Relaxed structures: GaTe

Biaxial strain was applied to a sheet of GaTe in its plane. Positive strain is tensile. Only the atoms relaxed in the strained cells.

A sheet of GaTe, +0.75% biaxial strain in its plane, relaxed in PBEsol (GPAW):
4
Lattice="4.0821 0 0 -2.041 3.5352 0 0 0 18.2002" pbc="T T F"
Te 2.041 1.178 6.62
Ga 0 2.357 7.881
Ga 0 2.357 10.319
Te 2.041 1.178 11.58
